Relaxed structures: PbSiGe2

Films of PbSiGe2 with (11-20) faces were cut to different thicknesses. Each has the bulk's composition, and bare surfaces. Indices refer to the conventional cell of the ordered crystal (R3m). On the cubic axes of the simpler crystal in which Si and Pb aren't told apart, (11-20) is of the type {110}. The in-plane lattice was held at the bulk's, and all atoms relaxed.

The (11-20) surface of PbSiGe2 (R3m), 4.2 Å film, relaxed in PBEsol (GPAW):
8
Lattice="7.3304 -0.0002 0 -2.3697 6.8191 0 0 0 15.0839" pbc="T T F"
Ge -0.79 5.975 6.006
Ge 3.746 2.274 6.41
Si 3.417 0.052 7.28
Pb 5.973 3.632 7.292
Pb 7.158 0.222 7.791
Si 2.232 3.462 7.804
Ge 2.561 5.684 8.674
Ge 0.395 2.565 9.078

The (11-20) surface of PbSiGe2 (R3m), 6.3 Å film, relaxed in PBEsol (GPAW):
12
Lattice="7.3304 -0.0002 0 -2.3697 6.8191 0 0 0 17.1679" pbc="T T F"
Ge -1.128 6.398 6.025
Ge 3.672 2.276 6.367
Pb -1.273 3.739 6.797
Si 3.248 0.05 7.315
Ge 0.521 2.597 8.584
Si 2.964 2.978 8.584
Ge 2.442 5.489 8.584
Pb -2.287 6.628 8.584
Si 3.248 0.05 9.853
Pb -1.273 3.739 10.371
Ge 3.672 2.276 10.801
Ge -1.128 6.398 11.143

The (11-20) surface of PbSiGe2 (R3m), 8.3 Å film, relaxed in PBEsol (GPAW):
16
Lattice="7.3304 -0.0002 0 -2.3697 6.8191 0 0 0 19.2518" pbc="T T F"
Ge -0.929 6.216 5.839
Ge 3.46 2.416 6.475
Pb 5.929 3.685 6.839
Si 3.367 0.072 7.117
Pb -2.229 6.707 8.334
Ge 0.294 2.596 8.639
Si 2.615 3.26 8.622
Ge 2.484 5.733 8.614
Ge 3.669 2.324 10.637
Ge -0.89 6.006 10.613
Si 1.43 6.67 10.629
Pb -1.044 3.298 10.917
Si 2.182 3.481 12.135
Pb 7.114 0.276 12.413
Ge 2.276 5.825 12.777
Ge 0.256 2.806 13.413
